Relaxed structures: LiCa2PO

In LiCa2PO, every P atom was replaced by As or Sb. Each began in the structure of LiCa2PO, and the atoms and the lattice relaxed within its symmetry.

LiCa2PO (P4/mmm), relaxed in PBEsol+D3 (SIESTA):
{"group": "P4/mmm", "cell": {"a": 4.584, "c": 3.952}, "sites": [["Ca", "2e", 0, 0.5, 0.5], ["Li", "1a", 0, 0, 0], ["O", "1b", 0, 0, 0.5], ["P", "1c", 0.5, 0.5, 0]]}

LiCa2AsO (P4/mmm), relaxed in PBEsol+D3 (SIESTA):
{"group": "P4/mmm", "cell": {"a": 4.615, "c": 4.049}, "sites": [["As", "1c", 0.5, 0.5, 0], ["Ca", "2e", 0, 0.5, 0.5], ["Li", "1a", 0, 0, 0], ["O", "1b", 0, 0, 0.5]]}

LiCa2SbO (P4/mmm), relaxed in PBEsol+D3 (SIESTA):
{"group": "P4/mmm", "cell": {"a": 4.691, "c": 4.325}, "sites": [["Ca", "2e", 0, 0.5, 0.5], ["Li", "1a", 0, 0, 0], ["O", "1b", 0, 0, 0.5], ["Sb", "1c", 0.5, 0.5, 0]]}

LiCa2AsO (P4/mmm), held on the lattice of LiCa2PO, relaxed in r2SCAN (VASP):
{"group": "P4/mmm", "cell": {"a": 4.647, "c": 3.997}, "sites": [["As", "1c", 0.5, 0.5, 0], ["Ca", "2e", 0, 0.5, 0.5], ["Li", "1a", 0, 0, 0], ["O", "1b", 0, 0, 0.5]]}

LiCa2AsO (P4/mmm), held on the lattice of LiCa2PO, relaxed in PBEsol+D3 (SIESTA):
{"group": "P4/mmm", "cell": {"a": 4.584, "c": 3.952}, "sites": [["As", "1c", 0.5, 0.5, 0], ["Ca", "2e", 0, 0.5, 0.5], ["Li", "1a", 0, 0, 0], ["O", "1b", 0, 0, 0.5]]}
